Relaxed structures: PdAuAl4

Films of PdAuAl4 with (101) faces were cut to different thicknesses. Each has the bulk's composition, and bare surfaces. Indices refer to the conventional cell of the ordered crystal (P4/mmm). On the cubic axes of the simpler crystal in which Pd and Au aren't told apart, (101) is of the type {111}. The in-plane lattice was held at the bulk's, and all atoms relaxed.

PdAuAl4 (P4/mmm), relaxed in PBEsol:
{"group": "P4/mmm", "cell": {"a": 4.181, "c": 6.017}, "sites": [["Al", "4i", 0, 0.5, 0.2408], ["Au", "1d", 0.5, 0.5, 0.5], ["Pd", "1a", 0, 0, 0]]}

The (101) surface of PdAuAl4 (P4/mmm), 3.4 Å film, relaxed in r2SCAN:
6
Lattice="7.3415 0 0 0 4.1893 0 0 0 14.7799" pbc="T T F"
Al 3.781 2.095 6.791
Al 0.014 0 6.876
Pd 4.951 0 7.39
Au 1.28 2.095 7.39
Al 2.547 0 7.904
Al 6.122 2.095 7.988

The (101) surface of PdAuAl4 (P4/mmm), 3.4 Å film, relaxed in PBEsol:
6
Lattice="7.3274 0 0 0 4.1812 0 0 0 14.7799" pbc="T T F"
Al 3.775 2.091 6.776
Al 0.011 0 6.852
Pd 4.942 0 7.39
Au 1.278 2.091 7.39
Al 2.545 0 7.928
Al 6.108 2.091 8.004

The (101) surface of PdAuAl4 (P4/mmm), 6.9 Å film, relaxed in r2SCAN:
12
Lattice="7.3415 0 0 0 4.1893 0 0 0 18.2135" pbc="T T F"
Al 0.019 0 6.774
Al 3.766 2.095 6.822
Pd 4.952 0 7.432
Au 1.282 2.095 7.39
Al 6.155 2.095 8.189
Al 2.55 0 8.257
Al 4.962 0 9.957
Al 1.357 2.095 10.024
Pd 2.56 0 10.782
Au 6.231 2.095 10.824
Al 0.151 0 11.439
Al 3.747 2.095 11.391

The (101) surface of PdAuAl4 (P4/mmm), 6.9 Å film, relaxed in PBEsol:
12
Lattice="7.3274 0 0 0 4.1812 0 0 0 18.2135" pbc="T T F"
Al 0.008 0 6.744
Al 3.763 2.091 6.8
Pd 4.941 0 7.429
Au 1.276 2.091 7.371
Al 6.143 2.091 8.213
Al 2.545 0 8.27
Al 4.953 0 9.944
Al 1.355 2.091 10
Pd 2.557 0 10.784
Au 6.222 2.091 10.842
Al 3.735 2.091 11.414
Al 0.162 0 11.47

The (101) surface of PdAuAl4 (P4/mmm), 10.3 Å film, relaxed in r2SCAN:
18
Lattice="7.3415 0 0 0 4.1893 0 0 0 21.6471" pbc="T T F"
Al 0.056 0 6.837
Al 3.8 2.095 6.846
Au 1.33 2.095 7.432
Pd 4.995 0 7.469
Al 6.196 2.095 8.189
Al 2.591 0 8.26
Al 4.945 0 9.978
Al 1.364 2.095 10.049
Pd 2.561 0 10.824
Au 6.232 2.095 10.824
Al 3.758 2.095 11.598
Al 0.177 0 11.669
Al 2.531 0 13.387
Al 6.267 2.095 13.458
Pd 0.127 0 14.178
Au 3.792 2.095 14.215
Al 5.066 0 14.81
Al 1.322 2.095 14.801

The (101) surface of PdAuAl4 (P4/mmm), 10.3 Å film, relaxed in PBEsol:
18
Lattice="7.3274 0 0 0 4.1812 0 0 0 21.6471" pbc="T T F"
Al 0.047 0 6.829
Al 3.792 2.091 6.844
Au 1.323 2.091 7.429
Pd 4.98 0 7.474
Al 6.18 2.091 8.206
Al 2.582 0 8.271
Al 4.934 0 9.979
Al 1.362 2.091 10.042
Pd 2.556 0 10.824
Au 6.22 2.091 10.824
Al 3.75 2.091 11.605
Al 0.178 0 11.668
Al 2.53 0 13.376
Al 6.259 2.091 13.441
Pd 0.132 0 14.173
Au 3.789 2.091 14.219
Al 5.065 0 14.818
Al 1.32 2.091 14.804

The (101) surface of PdAuAl4 (P4/mmm), 13.7 Å film, relaxed in r2SCAN:
24
Lattice="7.3415 0 0 0 4.1893 0 0 0 25.0807" pbc="T T F"
Al 0.043 0 6.776
Al 3.765 2.095 6.78
Pd 4.969 0 7.408
Au 1.3 2.095 7.396
Al 6.165 2.095 8.193
Al 2.57 0 8.263
Al 4.946 0 9.928
Al 1.378 2.095 10.005
Pd 2.568 0 10.835
Au 6.235 2.095 10.814
Al 3.766 2.095 11.645
Al 0.171 0 11.698
Al 2.561 0 13.383
Al 6.308 2.095 13.436
Pd 0.164 0 14.246
Au 3.838 2.095 14.267
Al 1.354 2.095 15.076
Al 5.128 0 15.152
Al 0.162 0 16.818
Al 3.908 2.095 16.888
Pd 5.104 0 17.672
Au 1.432 2.095 17.684
Al 2.688 0 18.304
Al 6.309 2.095 18.3

The (101) surface of PdAuAl4 (P4/mmm), 13.7 Å film, relaxed in PBEsol:
24
Lattice="7.3274 0 0 0 4.1812 0 0 0 25.0807" pbc="T T F"
Al 0.037 0 6.752
Al 3.769 2.091 6.765
Pd 4.961 0 7.416
Au 1.3 2.091 7.389
Al 6.156 2.091 8.213
Al 2.568 0 8.274
Al 4.938 0 9.934
Al 1.375 2.091 10
Pd 2.561 0 10.837
Au 6.226 2.091 10.825
Al 3.757 2.091 11.642
Al 0.173 0 11.701
Al 2.554 0 13.38
Al 6.297 2.091 13.439
Pd 0.165 0 14.244
Au 3.828 2.091 14.256
Al 5.116 0 15.147
Al 1.352 2.091 15.081
Al 0.158 0 16.807
Al 3.898 2.091 16.868
Pd 5.093 0 17.665
Au 1.426 2.091 17.691
Al 2.69 0 18.329
Al 6.285 2.091 18.316
